Relaxed structures: Pb4SSe2Te

Biaxial strain was applied to Pb4SSe2Te in the (001) plane. Positive strain is tensile. Indices refer to the conventional cell of the ordered crystal (P2/m). On the hexagonal axes of the simpler crystal in which S and Te aren't told apart, (001) is of the type {0001}. The atoms and the rest of the lattice relaxed, so that the only stress is the imposed one.

Pb4SSe2Te (P2/m), relaxed in BEEF-vdW (VASP):
{"group": "P2/m", "cell": {"a": 7.738, "b": 4.468, "c": 7.744, "beta": 109.47}, "sites": [["Pb", "2m", 0.2488, 0, 0.7391], ["Pb", "2n", 0.2564, 0.5, 0.2646], ["S", "1f", 0, 0.5, 0.5], ["Se", "1e", 0.5, 0.5, 0], ["Se", "1g", 0.5, 0, 0.5], ["Te", "1a", 0, 0, 0]]}

Pb4SSe2Te (P2/m), relaxed in HISS+SOC (our DFT code):
{"group": "P2/m", "cell": {"a": 7.505, "b": 4.351, "c": 7.58, "beta": 109.59}, "sites": [["Pb", "2m", 0.249, 0, 0.7391], ["Pb", "2n", 0.2569, 0.5, 0.2639], ["S", "1f", 0, 0.5, 0.5], ["Se", "1e", 0.5, 0.5, 0], ["Se", "1g", 0.5, 0, 0.5], ["Te", "1a", 0, 0, 0]]}

Pb4SSe2Te (P2/m), relaxed in optB88-vdW (SIESTA):
{"group": "P2/m", "cell": {"a": 7.704, "b": 4.448, "c": 7.707, "beta": 109.47}, "sites": [["Pb", "2m", 0.2611, 0, 0.7517], ["Pb", "2n", 0.264, 0.5, 0.2563], ["S", "1e", 0.5, 0.5, 0], ["Se", "1f", 0, 0.5, 0.5], ["Se", "1g", 0.5, 0, 0.5], ["Te", "1a", 0, 0, 0]]}

Pb4SSe2Te (P2/m), -1.6% biaxial strain in the (001) plane, relaxed in r2SCAN (our DFT code):
{"group": "P2/m", "cell": {"a": 7.499, "b": 4.331, "c": 7.724, "beta": 108.93}, "sites": [["Pb", "2m", 0.2618, 0, 0.752], ["Pb", "2n", 0.2641, 0.5, 0.2578], ["S", "1e", 0.5, 0.5, 0], ["Se", "1f", 0, 0.5, 0.5], ["Se", "1g", 0.5, 0, 0.5], ["Te", "1a", 0, 0, 0]]}

Pb4SSe2Te (P2/m), -1.6% biaxial strain in the (001) plane, relaxed in PBEsol (our DFT code):
{"group": "P2/m", "cell": {"a": 7.407, "b": 4.272, "c": 7.636, "beta": 108.86}, "sites": [["Pb", "2m", 0.2622, 0, 0.752], ["Pb", "2n", 0.2647, 0.5, 0.2576], ["S", "1e", 0.5, 0.5, 0], ["Se", "1f", 0, 0.5, 0.5], ["Se", "1g", 0.5, 0, 0.5], ["Te", "1a", 0, 0, 0]]}

Pb4SSe2Te (P2/m), -1.6% biaxial strain in the (001) plane, relaxed in BEEF-vdW (VASP):
{"group": "P2/m", "cell": {"a": 7.62, "b": 4.396, "c": 7.836, "beta": 108.92}, "sites": [["Pb", "2m", 0.2618, 0, 0.7523], ["Pb", "2n", 0.264, 0.5, 0.2575], ["S", "1e", 0.5, 0.5, 0], ["Se", "1f", 0, 0.5, 0.5], ["Se", "1g", 0.5, 0, 0.5], ["Te", "1a", 0, 0, 0]]}

Pb4SSe2Te (P2/m), -1.6% biaxial strain in the (001) plane, relaxed in HISS+SOC (our DFT code):
{"group": "P2/m", "cell": {"a": 7.449, "b": 4.281, "c": 7.665, "beta": 109.06}, "sites": [["Pb", "2m", 0.2619, 0, 0.7522], ["Pb", "2n", 0.2635, 0.5, 0.258], ["S", "1e", 0.5, 0.5, 0], ["Se", "1f", 0, 0.5, 0.5], ["Se", "1g", 0.5, 0, 0.5], ["Te", "1a", 0, 0, 0]]}

Pb4SSe2Te (P2/m), -1.6% biaxial strain in the (001) plane, relaxed in optB88-vdW (SIESTA):
{"group": "P2/m", "cell": {"a": 7.581, "b": 4.377, "c": 7.806, "beta": 108.9}, "sites": [["Pb", "2m", 0.2616, 0, 0.7523], ["Pb", "2n", 0.2638, 0.5, 0.257], ["S", "1e", 0.5, 0.5, 0], ["Se", "1f", 0, 0.5, 0.5], ["Se", "1g", 0.5, 0, 0.5], ["Te", "1a", 0, 0, 0]]}

Pb4SSe2Te (P2/m), -0.8% biaxial strain in the (001) plane, relaxed in r2SCAN (our DFT code):
{"group": "P2/m", "cell": {"a": 7.56, "b": 4.366, "c": 7.674, "beta": 109.21}, "sites": [["Pb", "2m", 0.2613, 0, 0.7514], ["Pb", "2n", 0.2644, 0.5, 0.2574], ["S", "1e", 0.5, 0.5, 0], ["Se", "1f", 0, 0.5, 0.5], ["Se", "1g", 0.5, 0, 0.5], ["Te", "1a", 0, 0, 0]]}

Pb4SSe2Te (P2/m), -0.8% biaxial strain in the (001) plane, relaxed in PBEsol (our DFT code):
{"group": "P2/m", "cell": {"a": 7.467, "b": 4.307, "c": 7.583, "beta": 109.15}, "sites": [["Pb", "2m", 0.2618, 0, 0.7516], ["Pb", "2n", 0.2648, 0.5, 0.2573], ["S", "1e", 0.5, 0.5, 0], ["Se", "1f", 0, 0.5, 0.5], ["Se", "1g", 0.5, 0, 0.5], ["Te", "1a", 0, 0, 0]]}

Pb4SSe2Te (P2/m), -0.8% biaxial strain in the (001) plane, relaxed in BEEF-vdW (VASP):
{"group": "P2/m", "cell": {"a": 7.682, "b": 4.432, "c": 7.787, "beta": 109.19}, "sites": [["Pb", "2m", 0.2613, 0, 0.7518], ["Pb", "2n", 0.2643, 0.5, 0.2569], ["S", "1e", 0.5, 0.5, 0], ["Se", "1f", 0, 0.5, 0.5], ["Se", "1g", 0.5, 0, 0.5], ["Te", "1a", 0, 0, 0]]}

Pb4SSe2Te (P2/m), -0.8% biaxial strain in the (001) plane, relaxed in HISS+SOC (our DFT code):
{"group": "P2/m", "cell": {"a": 7.509, "b": 4.316, "c": 7.596, "beta": 109.34}, "sites": [["Pb", "2m", 0.2615, 0, 0.7516], ["Pb", "2n", 0.2637, 0.5, 0.2575], ["S", "1e", 0.5, 0.5, 0], ["Se", "1f", 0, 0.5, 0.5], ["Se", "1g", 0.5, 0, 0.5], ["Te", "1a", 0, 0, 0]]}

Pb4SSe2Te (P2/m), -0.8% biaxial strain in the (001) plane, relaxed in optB88-vdW (SIESTA):
{"group": "P2/m", "cell": {"a": 7.642, "b": 4.412, "c": 7.758, "beta": 109.18}, "sites": [["Pb", "2m", 0.2614, 0, 0.7519], ["Pb", "2n", 0.264, 0.5, 0.2566], ["S", "1e", 0.5, 0.5, 0], ["Se", "1f", 0, 0.5, 0.5], ["Se", "1g", 0.5, 0, 0.5], ["Te", "1a", 0, 0, 0]]}

Pb4SSe2Te (P2/m), +0.8% biaxial strain in the (001) plane, relaxed in r2SCAN (our DFT code):
{"group": "P2/m", "cell": {"a": 7.574, "b": 4.437, "c": 7.682, "beta": 109.78}, "sites": [["Pb", "2m", 0.2498, 0, 0.7397], ["Pb", "2n", 0.2563, 0.5, 0.265], ["S", "1f", 0, 0.5, 0.5], ["Se", "1e", 0.5, 0.5, 0], ["Se", "1g", 0.5, 0, 0.5], ["Te", "1a", 0, 0, 0]]}

Pb4SSe2Te (P2/m), +0.8% biaxial strain in the (001) plane, relaxed in PBEsol (our DFT code):
{"group": "P2/m", "cell": {"a": 7.473, "b": 4.376, "c": 7.587, "beta": 109.79}, "sites": [["Pb", "2m", 0.2491, 0, 0.7388], ["Pb", "2n", 0.2567, 0.5, 0.2651], ["S", "1f", 0, 0.5, 0.5], ["Se", "1e", 0.5, 0.5, 0], ["Se", "1g", 0.5, 0, 0.5], ["Te", "1a", 0, 0, 0]]}

Pb4SSe2Te (P2/m), +0.8% biaxial strain in the (001) plane, relaxed in BEEF-vdW (VASP):
{"group": "P2/m", "cell": {"a": 7.69, "b": 4.504, "c": 7.806, "beta": 109.75}, "sites": [["Pb", "2m", 0.2492, 0, 0.7394], ["Pb", "2n", 0.2559, 0.5, 0.2647], ["S", "1f", 0, 0.5, 0.5], ["Se", "1e", 0.5, 0.5, 0], ["Se", "1g", 0.5, 0, 0.5], ["Te", "1a", 0, 0, 0]]}

Pb4SSe2Te (P2/m), +0.8% biaxial strain in the (001) plane, relaxed in HISS+SOC (our DFT code):
{"group": "P2/m", "cell": {"a": 7.437, "b": 4.385, "c": 7.63, "beta": 109.82}, "sites": [["Pb", "2m", 0.2498, 0, 0.7397], ["Pb", "2n", 0.2563, 0.5, 0.2644], ["S", "1f", 0, 0.5, 0.5], ["Se", "1e", 0.5, 0.5, 0], ["Se", "1g", 0.5, 0, 0.5], ["Te", "1a", 0, 0, 0]]}

Pb4SSe2Te (P2/m), +0.8% biaxial strain in the (001) plane, relaxed in optB88-vdW (SIESTA):
{"group": "P2/m", "cell": {"a": 7.653, "b": 4.483, "c": 7.766, "beta": 109.77}, "sites": [["Pb", "2m", 0.2488, 0, 0.7392], ["Pb", "2n", 0.2558, 0.5, 0.2643], ["S", "1f", 0, 0.5, 0.5], ["Se", "1e", 0.5, 0.5, 0], ["Se", "1g", 0.5, 0, 0.5], ["Te", "1a", 0, 0, 0]]}

Pb4SSe2Te (P2/m), +1.6% biaxial strain in the (001) plane, relaxed in r2SCAN (our DFT code):
{"group": "P2/m", "cell": {"a": 7.524, "b": 4.472, "c": 7.743, "beta": 110.07}, "sites": [["Pb", "2m", 0.2504, 0, 0.7402], ["Pb", "2n", 0.2556, 0.5, 0.2654], ["S", "1f", 0, 0.5, 0.5], ["Se", "1e", 0.5, 0.5, 0], ["Se", "1g", 0.5, 0, 0.5], ["Te", "1a", 0, 0, 0]]}

Pb4SSe2Te (P2/m), +1.6% biaxial strain in the (001) plane, relaxed in PBEsol (our DFT code):
{"group": "P2/m", "cell": {"a": 7.416, "b": 4.411, "c": 7.647, "beta": 110.14}, "sites": [["Pb", "2m", 0.2495, 0, 0.7391], ["Pb", "2n", 0.2564, 0.5, 0.2652], ["S", "1f", 0, 0.5, 0.5], ["Se", "1e", 0.5, 0.5, 0], ["Se", "1g", 0.5, 0, 0.5], ["Te", "1a", 0, 0, 0]]}

Pb4SSe2Te (P2/m), +1.6% biaxial strain in the (001) plane, relaxed in BEEF-vdW (VASP):
{"group": "P2/m", "cell": {"a": 7.642, "b": 4.539, "c": 7.868, "beta": 110.04}, "sites": [["Pb", "2m", 0.25, 0, 0.74], ["Pb", "2n", 0.2553, 0.5, 0.2652], ["S", "1f", 0, 0.5, 0.5], ["Se", "1e", 0.5, 0.5, 0], ["Se", "1g", 0.5, 0, 0.5], ["Te", "1a", 0, 0, 0]]}

Pb4SSe2Te (P2/m), +1.6% biaxial strain in the (001) plane, relaxed in HISS+SOC (our DFT code):
{"group": "P2/m", "cell": {"a": 7.373, "b": 4.42, "c": 7.691, "beta": 110.1}, "sites": [["Pb", "2m", 0.2507, 0, 0.7404], ["Pb", "2n", 0.2554, 0.5, 0.2649], ["S", "1f", 0, 0.5, 0.5], ["Se", "1e", 0.5, 0.5, 0], ["Se", "1g", 0.5, 0, 0.5], ["Te", "1a", 0, 0, 0]]}

Pb4SSe2Te (P2/m), +1.6% biaxial strain in the (001) plane, relaxed in optB88-vdW (SIESTA):
{"group": "P2/m", "cell": {"a": 7.6, "b": 4.519, "c": 7.827, "beta": 110.07}, "sites": [["Pb", "2m", 0.2493, 0, 0.7395], ["Pb", "2n", 0.2554, 0.5, 0.2644], ["S", "1f", 0, 0.5, 0.5], ["Se", "1e", 0.5, 0.5, 0], ["Se", "1g", 0.5, 0, 0.5], ["Te", "1a", 0, 0, 0]]}

Pb4SSe2Te (P2/m), +1.6% biaxial strain in the (001) plane, other dimensions held, relaxed in r2SCAN (our DFT code):
{"group": "P2/m", "cell": {"a": 7.637, "b": 4.472, "c": 7.743, "beta": 109.77}, "sites": [["Pb", "2m", 0.25, 0, 0.74], ["Pb", "2n", 0.2559, 0.5, 0.2651], ["S", "1f", 0, 0.5, 0.5], ["Se", "1e", 0.5, 0.5, 0], ["Se", "1g", 0.5, 0, 0.5], ["Te", "1a", 0, 0, 0]]}

Pb4SSe2Te (P2/m), +1.6% biaxial strain in the (001) plane, other dimensions held, relaxed in PBEsol (our DFT code):
{"group": "P2/m", "cell": {"a": 7.542, "b": 4.411, "c": 7.647, "beta": 109.74}, "sites": [["Pb", "2m", 0.2493, 0, 0.7391], ["Pb", "2n", 0.2565, 0.5, 0.2651], ["S", "1f", 0, 0.5, 0.5], ["Se", "1e", 0.5, 0.5, 0], ["Se", "1g", 0.5, 0, 0.5], ["Te", "1a", 0, 0, 0]]}

Pb4SSe2Te (P2/m), +1.6% biaxial strain in the (001) plane, other dimensions held, relaxed in BEEF-vdW (VASP):
{"group": "P2/m", "cell": {"a": 7.752, "b": 4.539, "c": 7.868, "beta": 109.75}, "sites": [["Pb", "2m", 0.2495, 0, 0.7398], ["Pb", "2n", 0.2556, 0.5, 0.2649], ["S", "1f", 0, 0.5, 0.5], ["Se", "1e", 0.5, 0.5, 0], ["Se", "1g", 0.5, 0, 0.5], ["Te", "1a", 0, 0, 0]]}

Pb4SSe2Te (P2/m), +1.6% biaxial strain in the (001) plane, other dimensions held, relaxed in HISS+SOC (our DFT code):
{"group": "P2/m", "cell": {"a": 7.529, "b": 4.42, "c": 7.691, "beta": 109.87}, "sites": [["Pb", "2m", 0.2499, 0, 0.7404], ["Pb", "2n", 0.2557, 0.5, 0.2651], ["S", "1f", 0, 0.5, 0.5], ["Se", "1e", 0.5, 0.5, 0], ["Se", "1g", 0.5, 0, 0.5], ["Te", "1a", 0, 0, 0]]}

Pb4SSe2Te (P2/m), +1.6% biaxial strain in the (001) plane, other dimensions held, relaxed in optB88-vdW (SIESTA):
{"group": "P2/m", "cell": {"a": 7.72, "b": 4.519, "c": 7.827, "beta": 109.75}, "sites": [["Pb", "2m", 0.2489, 0, 0.7393], ["Pb", "2n", 0.2558, 0.5, 0.2642], ["S", "1f", 0, 0.5, 0.5], ["Se", "1e", 0.5, 0.5, 0], ["Se", "1g", 0.5, 0, 0.5], ["Te", "1a", 0, 0, 0]]}
